Relaxed structures: PbSnO3

In PbSnO3, every Sn atom was replaced by Si or Ti. Each began in the structure of PbSnO3, and the atoms and the lattice relaxed within its symmetry.

PbSnO3 (R32), relaxed in revPBE (SIESTA):
{"group": "R32", "cell": {"a": 6.042, "c": 15.214}, "sites": [["O", "9d", 0, 0.2547, 0], ["O", "9e", 0, 0.6331, 0.5], ["Pb", "6c", 0, 0, 0.3877], ["Sn", "6c", 0, 0, 0.1036]]}

PbSiO3 (R32), unstable to distortion according to a learned potential, relaxed in PBEsol (GPAW):
{"group": "R32", "cell": {"a": 5.508, "c": 13.38}, "sites": [["O", "9d", 0, 0.2357, 0], ["O", "9e", 0, 0.5675, 0.5], ["Pb", "6c", 0, 0, 0.3892], ["Si", "6c", 0, 0, 0.1027]]}

PbSiO3 (R32), unstable to distortion according to a learned potential, relaxed in revPBE (SIESTA):
{"group": "R32", "cell": {"a": 5.639, "c": 13.515}, "sites": [["O", "9d", 0, 0.2325, 0], ["O", "9e", 0, 0.573, 0.5], ["Pb", "6c", 0, 0, 0.3872], ["Si", "6c", 0, 0, 0.1013]]}

PbTiO3 (R32), relaxed in PBEsol (GPAW):
{"group": "R32", "cell": {"a": 5.704, "c": 14.294}, "sites": [["O", "9d", 0, 0.2514, 0], ["O", "9e", 0, 0.5752, 0.5], ["Pb", "6c", 0, 0, 0.3894], ["Ti", "6c", 0, 0, 0.1046]]}

PbTiO3 (R32), relaxed in revPBE (SIESTA):
{"group": "R32", "cell": {"a": 5.823, "c": 14.57}, "sites": [["O", "9d", 0, 0.2477, 0], ["O", "9e", 0, 0.5715, 0.5], ["Pb", "6c", 0, 0, 0.3882], ["Ti", "6c", 0, 0, 0.105]]}

PbTiO3 (R32), held on the lattice of PbSnO3, relaxed in PBE (VASP):
{"group": "R32", "cell": {"a": 5.964, "c": 15.048}, "sites": [["O", "9d", 0, 0.246, 0], ["O", "9e", 0, 0.554, 0.5], ["Pb", "6c", 0, 0, 0.3839], ["Ti", "6c", 0, 0, 0.1053]]}

PbTiO3 (R32), held on the lattice of PbSnO3, relaxed in PBEsol (GPAW):
{"group": "R32", "cell": {"a": 5.878, "c": 14.815}, "sites": [["O", "9d", 0, 0.2475, 0], ["O", "9e", 0, 0.5577, 0.5], ["Pb", "6c", 0, 0, 0.3853], ["Ti", "6c", 0, 0, 0.1051]]}

PbTiO3 (R32), held on the lattice of PbSnO3, relaxed in revPBE (SIESTA):
{"group": "R32", "cell": {"a": 6.043, "c": 15.214}, "sites": [["O", "9d", 0, 0.2433, 0], ["O", "9e", 0, 0.5512, 0.5], ["Pb", "6c", 0, 0, 0.3823], ["Ti", "6c", 0, 0, 0.1057]]}
